Crystal record: PbLaYO4 (I4mm)

This crystal was derived from BaLaScO4 (I4mm; itself made from SrLaAlO4 by substitution) by replacing Ba by Pb, then replacing Sc by Y.

Structure relaxed by PBEsol in the program VASP. Relaxed separately: the machine-learned potential MACE-MPA-0.

Computing times, on virtual CPUs of a shared server
Method | k-points | One run
PBEsol (VASP) | 7×7×7 | 2.4 min on 1 CPU
revTPSS (VASP) | 7×7×7 | 7.9 min on 1 CPU
MACE-MPA-0 | n/a | under 1 s on 1 CPU
One run is the wall time to compute the 7-atom cell from scratch, at fixed geometry with those k-points, plus any analysis of its bands, orbitals and charges, which differs between methods.

A machine-learned potential finds that this structure, once disturbed, distorts and gains at least 40 meV per atom. Spin-orbit coupling is left out of the properties listed below, though the crystal holds Pb. In PBEsol, the conduction edge lies off the points of symmetry and was only roughly located, which at times puts the electron mass 10% or more off. In PBEsol, the valence edge lies off the points of symmetry and was only roughly located, which at times puts the hole mass 10% or more off.

{"space_group": "I4mm (No. 107)", "abc_angstrom": [3.93, 3.93, 14.406], "angles": [90, 90, 90], "sites": [["O", "2a", 0, 0, 0.18], ["O", "2a", 0, 0, 0.8169], ["O", "4b", 0, 0.5, 0.0356], ["Y", "2a", 0, 0, 0.9755], ["Pb", "2a", 0, 0, 0.3233], ["La", "2a", 0, 0, 0.6331]]}

Y has 5 O at 2.15 to 2.28 Å.

Property | Method and value
Band gap (eV) | PBEsol gives 1.78
Formation energy (eV/atom) | PBEsol gives −2.789, MACE-MPA-0 gives −2.832
Volume per atom (Å³) | PBEsol gives 15.90, MACE-MPA-0 gives 16.66
Harmonic-mean electron mass (m_e) | PBEsol gives 0.436
Harmonic-mean hole mass (m_e) | PBEsol gives 0.83

In PBEsol the gap is direct; the valence edge is mainly O p; the conduction edge is mainly Pb p and O p.

At 0 K, MACE-MPA-0 finds it unstable, with imaginary vibration at the zone centre (down to 102i cm⁻¹).